Relaxed structures: MnZnS2

Biaxial strain was applied to MnZnS2 in the (010) plane. Positive strain is tensile. Indices refer to the conventional cell of the ordered crystal (Cm). On the cubic axes of the simpler crystal in which Mn and Zn aren't told apart, (010) is of the type {110}. The atoms and the rest of the lattice relaxed, so that the only stress is the imposed one.

MnZnS2 (Cm), -1.5% biaxial strain in the (010) plane, spin-polarized, relaxed in PBEsol (VASP):
{"group": "Cm", "cell": {"a": 6.39, "b": 3.868, "c": 6.569, "beta": 108.79}, "sites": [["Mn", "2a", 0.4984, 0, 0.5003], ["S", "2a", 0.3754, 0.5, 0.6276], ["S", "2a", 0.3783, 0, 0.122], ["Zn", "2a", 0.498, 0.5, 0.0001]]}

MnZnS2 (Cm), -0.75% biaxial strain in the (010) plane, spin-polarized, relaxed in PBEsol (VASP):
{"group": "Cm", "cell": {"a": 6.439, "b": 3.84, "c": 6.62, "beta": 108.79}, "sites": [["Mn", "2a", 0.4997, 0, 0.4993], ["S", "2a", 0.375, 0.5, 0.6287], ["S", "2a", 0.3769, 0, 0.1226], ["Zn", "2a", 0.4984, 0.5, 0.9994]]}

MnZnS2 (Cm), +0.75% biaxial strain in the (010) plane, spin-polarized, relaxed in PBEsol (VASP):
{"group": "Cm", "cell": {"a": 6.536, "b": 3.787, "c": 6.72, "beta": 108.79}, "sites": [["Mn", "2a", 0.0023, 0.5, 0.4975], ["S", "2a", 0.3742, 0.5, 0.6307], ["S", "2a", 0.3744, 0, 0.1235], ["Zn", "2a", 0.4991, 0.5, 0.9983]]}

MnZnS2 (Cm), +1.5% biaxial strain in the (010) plane, spin-polarized, relaxed in PBEsol (VASP):
{"group": "Cm", "cell": {"a": 6.585, "b": 3.762, "c": 6.77, "beta": 108.79}, "sites": [["Mn", "2a", 0.4963, 0, 0.5032], ["S", "2a", 0.1259, 0, 0.3685], ["S", "2a", 0.1269, 0.5, 0.876], ["Zn", "2a", 0.0008, 0, 0.0023]]}

MnZnS2 (Cm), +1.5% biaxial strain in the (010) plane, other dimensions held, spin-polarized, relaxed in PBEsol (VASP):
{"group": "Cm", "cell": {"a": 6.585, "b": 3.813, "c": 6.77, "beta": 108.79}, "sites": [["Mn", "2a", 0.4975, 0, 0.5024], ["S", "2a", 0.1256, 0, 0.3692], ["S", "2a", 0.1259, 0.5, 0.8767], ["Zn", "2a", 0.001, 0, 0.0017]]}
